Relaxed structures: InGa4P2As3

In InGa4P2As3, every Ga atom was replaced by B or Al. Each began in the structure of InGa4P2As3, and the atoms and the lattice relaxed within its symmetry.

InGa4P2As3 (Imm2), relaxed in OFR2 (VASP):
{"group": "Imm2", "cell": {"a": 3.983, "b": 20.008, "c": 5.635}, "sites": [["As", "2a", 0, 0, 0.7817], ["As", "4d", 0, 0.3905, 0.7424], ["Ga", "4d", 0, 0.1064, 0.9934], ["Ga", "4d", 0, 0.2941, 0.0078], ["In", "2b", 0, 0.5, 0.9922], ["P", "4d", 0, 0.2016, 0.7445]]}

InGa4P2As3 (Imm2), relaxed in SCAN (VASP):
{"group": "Imm2", "cell": {"a": 3.996, "b": 20.072, "c": 5.653}, "sites": [["As", "2a", 0, 0, 0.2189], ["As", "4d", 0, 0.391, 0.2574], ["Ga", "4d", 0, 0.1068, 0.0063], ["Ga", "4d", 0, 0.2947, 0.9928], ["In", "2b", 0, 0.5, 0.0072], ["P", "4d", 0, 0.2019, 0.2555]]}

InGa4P2As3 (Imm2), relaxed in vdW-DF (SIESTA):
{"group": "Imm2", "cell": {"a": 4.147, "b": 20.825, "c": 5.861}, "sites": [["As", "2a", 0, 0, 0.2211], ["As", "4d", 0, 0.3911, 0.257], ["Ga", "4d", 0, 0.1067, 0.007], ["Ga", "4d", 0, 0.2942, 0.9922], ["In", "2b", 0, 0.5, 0.0066], ["P", "4d", 0, 0.2019, 0.2549]]}

InB4P2As3 (Imm2), relaxed in PBEsol (VASP):
{"group": "Imm2", "cell": {"a": 3.314, "b": 18.379, "c": 4.829}, "sites": [["As", "2a", 0, 0, 0.8797], ["As", "4d", 0, 0.3746, 0.732], ["B", "4d", 0, 0.1193, 0.9819], ["B", "4d", 0, 0.2875, 0.0031], ["In", "2b", 0, 0.5, 0.9647], ["P", "4d", 0, 0.2045, 0.7358]]}

InB4P2As3 (Imm2), relaxed in OFR2 (VASP):
{"group": "Imm2", "cell": {"a": 3.369, "b": 18.187, "c": 4.877}, "sites": [["As", "2a", 0, 0, 0.8626], ["As", "4d", 0, 0.3758, 0.7313], ["B", "4d", 0, 0.1175, 0.9856], ["B", "4d", 0, 0.2881, 0.0042], ["In", "2b", 0, 0.5, 0.9711], ["P", "4d", 0, 0.2038, 0.737]]}

InB4P2As3 (Imm2), relaxed in SCAN (VASP):
{"group": "Imm2", "cell": {"a": 3.36, "b": 18.111, "c": 4.87}, "sites": [["As", "2a", 0, 0, 0.1382], ["As", "4d", 0, 0.3758, 0.2694], ["B", "4d", 0, 0.1176, 0.0142], ["B", "4d", 0, 0.2882, 0.9955], ["In", "2b", 0, 0.5, 0.0282], ["P", "4d", 0, 0.2038, 0.2627]]}

InB4P2As3 (Imm2), relaxed in vdW-DF (SIESTA):
{"group": "Imm2", "cell": {"a": 3.439, "b": 18.888, "c": 4.972}, "sites": [["As", "2a", 0, 0, 0.1321], ["As", "4d", 0, 0.3749, 0.2685], ["B", "4d", 0, 0.1213, 0.0145], ["B", "4d", 0, 0.2878, 0.9962], ["In", "2b", 0, 0.5, 0.0327], ["P", "4d", 0, 0.2051, 0.2634]]}

InAl4P2As3 (Imm2), relaxed in r2SCAN (VASP):
{"group": "Imm2", "cell": {"a": 4.007, "b": 20.105, "c": 5.662}, "sites": [["Al", "4d", 0, 0.1061, 0.9936], ["Al", "4d", 0, 0.2945, 0.008], ["As", "2a", 0, 0, 0.7822], ["As", "4d", 0, 0.3905, 0.7414], ["In", "2b", 0, 0.5, 0.9921], ["P", "4d", 0, 0.2016, 0.7448]]}

InAl4P2As3 (Imm2), relaxed in PBEsol (VASP):
{"group": "Imm2", "cell": {"a": 4.007, "b": 20.09, "c": 5.657}, "sites": [["Al", "4d", 0, 0.1062, 0.9933], ["Al", "4d", 0, 0.2942, 0.009], ["As", "2a", 0, 0, 0.7808], ["As", "4d", 0, 0.3905, 0.742], ["In", "2b", 0, 0.5, 0.9915], ["P", "4d", 0, 0.2017, 0.7445]]}

InAl4P2As3 (Imm2), relaxed in OFR2 (VASP):
{"group": "Imm2", "cell": {"a": 3.997, "b": 20.055, "c": 5.647}, "sites": [["Al", "4d", 0, 0.1061, 0.0064], ["Al", "4d", 0, 0.2944, 0.9919], ["As", "2a", 0, 0, 0.2185], ["As", "4d", 0, 0.3907, 0.2581], ["In", "2b", 0, 0.5, 0.008], ["P", "4d", 0, 0.2017, 0.2554]]}

InAl4P2As3 (Imm2), relaxed in SCAN (VASP):
{"group": "Imm2", "cell": {"a": 4.002, "b": 20.07, "c": 5.655}, "sites": [["Al", "4d", 0, 0.1061, 0.9936], ["Al", "4d", 0, 0.2945, 0.0085], ["As", "2a", 0, 0, 0.781], ["As", "4d", 0, 0.3906, 0.7417], ["In", "2b", 0, 0.5, 0.9915], ["P", "4d", 0, 0.2017, 0.7449]]}

InAl4P2As3 (Imm2), relaxed in vdW-DF (SIESTA):
{"group": "Imm2", "cell": {"a": 4.105, "b": 20.613, "c": 5.804}, "sites": [["Al", "4d", 0, 0.1068, 0.007], ["Al", "4d", 0, 0.294, 0.9915], ["As", "2a", 0, 0, 0.2165], ["As", "4d", 0, 0.3899, 0.2589], ["In", "2b", 0, 0.5, 0.0079], ["P", "4d", 0, 0.2019, 0.2553]]}

InAl4P2As3 (Imm2), held on the lattice of InGa4P2As3, relaxed in r2SCAN (VASP):
{"group": "Imm2", "cell": {"a": 3.999, "b": 20.09, "c": 5.658}, "sites": [["Al", "4d", 0, 0.1061, 0.9935], ["Al", "4d", 0, 0.2945, 0.008], ["As", "2a", 0, 0, 0.7823], ["As", "4d", 0, 0.3905, 0.7415], ["In", "2b", 0, 0.5, 0.9919], ["P", "4d", 0, 0.2016, 0.7448]]}

InAl4P2As3 (Imm2), held on the lattice of InGa4P2As3, relaxed in PBEsol (VASP):
{"group": "Imm2", "cell": {"a": 3.991, "b": 20.045, "c": 5.644}, "sites": [["Al", "4d", 0, 0.1062, 0.0069], ["Al", "4d", 0, 0.2942, 0.991], ["As", "2a", 0, 0, 0.2189], ["As", "4d", 0, 0.3905, 0.2578], ["In", "2b", 0, 0.5, 0.0089], ["P", "4d", 0, 0.2017, 0.2554]]}

InAl4P2As3 (Imm2), held on the lattice of InGa4P2As3, relaxed in OFR2 (VASP):
{"group": "Imm2", "cell": {"a": 3.982, "b": 20.004, "c": 5.634}, "sites": [["Al", "4d", 0, 0.1061, 0.9934], ["Al", "4d", 0, 0.2944, 0.0082], ["As", "2a", 0, 0, 0.7818], ["As", "4d", 0, 0.3906, 0.7421], ["In", "2b", 0, 0.5, 0.9917], ["P", "4d", 0, 0.2016, 0.7446]]}

InAl4P2As3 (Imm2), held on the lattice of InGa4P2As3, relaxed in SCAN (VASP):
{"group": "Imm2", "cell": {"a": 3.995, "b": 20.07, "c": 5.653}, "sites": [["Al", "4d", 0, 0.1061, 0.9935], ["Al", "4d", 0, 0.2945, 0.0083], ["As", "2a", 0, 0, 0.7812], ["As", "4d", 0, 0.3906, 0.742], ["In", "2b", 0, 0.5, 0.9916], ["P", "4d", 0, 0.2018, 0.7447]]}

InAl4P2As3 (Imm2), held on the lattice of InGa4P2As3, relaxed in vdW-DF (SIESTA):
{"group": "Imm2", "cell": {"a": 4.147, "b": 20.822, "c": 5.861}, "sites": [["Al", "4d", 0, 0.1068, 0.0069], ["Al", "4d", 0, 0.2941, 0.992], ["As", "2a", 0, 0, 0.2168], ["As", "4d", 0, 0.39, 0.2591], ["In", "2b", 0, 0.5, 0.0071], ["P", "4d", 0, 0.2019, 0.255]]}
